TbNi2Sn3 (Pbcm)

The starting structure is that of CePd2Sn3 (Pbcm), with Ce replaced by Tb, and Pd replaced by Ni.

Method
VASP relaxed the atoms and the lattice in PBE, with PBE PAW potentials (Ni_pv, Sn_d, Tb_3), a 520 eV cutoff, Gaussian smearing of 0.1 eV and 2×4×5 k-points along the computed cell's own vectors. The spins are collinear and spin–orbit coupling is left out, so no moment has an orbital part. An atom's moment is the part within a sphere round it, so the atoms' moments needn't add up to the cell's.

Computing times, on virtual CPUs of a shared Intel Xeon server
Method | k-points | Work | Runs | Total CPU time
PBE (VASP) | 2×4×5 | 1 cell of 24 atoms, relaxed | 4 | 7 h
A total includes any relaxation, mostly from another method's geometry, and further runs for band edges, spin states, other properties or references, whose cells and meshes can differ.

The 4f electrons of Tb are frozen in the core, as in Tb³⁺, so no computed moment includes theirs. By Hund's rules the free ion has 9 μB, from spin and orbit together, and a crystal's field can lower that. The PBE formation energy is against the pure elements, each relaxed by the same method, and has no fitted corrections. In a test on known compounds, such values lay typically 0.05 eV per atom from measured enthalpies, and over 0.18 in one case of ten. It doesn't show whether the crystal is stable against other compounds.

Results
Property | Method and value
Net spin moment of the 24-atom cell, without the 4f electrons of Tb | PBE gives 0.00 μB
Formation energy | PBE gives −0.450 eV/atom
Volume | PBE gives 20.17 Å³ per atom

In PBE the state given has no atom with a moment of 0.1 μB or more, and no gap or one of under 0.1 eV. Its spins started with sizes of 1.5 μB on Ni. The crystal was first relaxed from a start with parallel spins, and two other patterns of signs were then tried at that geometry. Both ended with much the same moments as the first. An order that wasn't tried may lie lower. The relaxation kept the symmetry of the atoms and their starting spins. Any distortions of under 0.02 Å were then averaged out.

Structure
The crystal is orthorhombic (Pbcm). Its 24-atom cell in fractional coordinates:
a, b, c = 13.178, 6.139, 5.985 Å; α, β, γ = 90°, 90°, 90°
Ni 0.1099 0.4946 0.75
Ni 0.8901 0.5054 0.25
Ni 0.1099 0.0054 0.25
Ni 0.8901 0.9946 0.75
Ni 0.4029 0.75 0.5
Ni 0.5971 0.25 0
Ni 0.5971 0.25 0.5
Ni 0.4029 0.75 0
Sn 0.2988 0.4878 0.75
Sn 0.7012 0.5122 0.25
Sn 0.2988 0.0122 0.25
Sn 0.7012 0.9878 0.75
Sn 0.557 0.5943 0.75
Sn 0.443 0.4057 0.25
Sn 0.557 0.9057 0.25
Sn 0.443 0.0943 0.75
Sn 0.0007 0.75 0.5
Sn 0.9993 0.25 0
Sn 0.9993 0.25 0.5
Sn 0.0007 0.75 0
Tb 0.1988 0.9834 0.75
Tb 0.8012 0.0166 0.25
Tb 0.1988 0.5166 0.25
Tb 0.8012 0.4834 0.75

Spin moments in μB, without the 4f electrons of Tb, in the same order of atoms:
PBE: 0.00 0.00 0.00 0.00 0.00 0.00 0.00 0.00 0.00 0.00 0.00 0.00 0.00 0.00 0.00 0.00 0.00 0.00 0.00 0.00 0.00 0.00 0.00 0.00